Crystal record: AlMoN2 (Pmma)

AlMoN2 was derived from VMoN2 (Pmma; itself made from MoN by substitution) by replacing V by Al.

Method
r2SCAN: meta-GGA DFT (VASP), gave the structure
MACE-MPA-0: machine-learned potential, relaxed for itself

Computing times, on virtual CPUs of a shared Intel Xeon server
Method | k-points | One run
r2SCAN (VASP) | 7×13×8 | 3.7 min on 1 CPU
SCAN (VASP) | 7×13×8 | 6.3 min on 1 CPU
MACE-MPA-0 | n/a | under 1 s on 1 CPU
One run is the wall time to compute the 8-atom cell from scratch, at fixed geometry with those k-points, plus any analysis of its bands, orbitals and charges, which differs between methods.

A machine-learned potential finds that this structure, once disturbed, distorts and gains at least 23 meV per atom. The density of states is a broadened average over interpolated bands, and can be 20% or more from the value at the Fermi level itself.

Structure
The crystal is orthorhombic (Pmma). Its primitive cell in extended XYZ format, in Å:
8
Lattice="5.0448 0 0 0 2.797 0 0 0 5.3468" pbc="T T T"
N 3.784 0 3.491
N 1.261 1.399 4.226
N 3.784 1.399 1.121
N 1.261 0 1.856
Al 0 1.399 2.673
Al 2.522 1.399 2.673
Mo 0 0 0
Mo 2.522 0 0

Properties
Property | r2SCAN | MACE-MPA-0
Formation energy (eV/atom) | −0.711 | −0.593
Volume per atom (Å³) | 9.43 | 9.59
Bulk modulus (GPa) | n/a | 312
Density of states at E_F (states/eV per atom) | 0.37 | n/a

It has no band gap in r2SCAN, and the states at the Fermi level are mainly Mo d.

Stability
At 0 K, MACE-MPA-0 finds it unstable, with imaginary vibration in a supercell of 64 atoms (down to 56i cm⁻¹).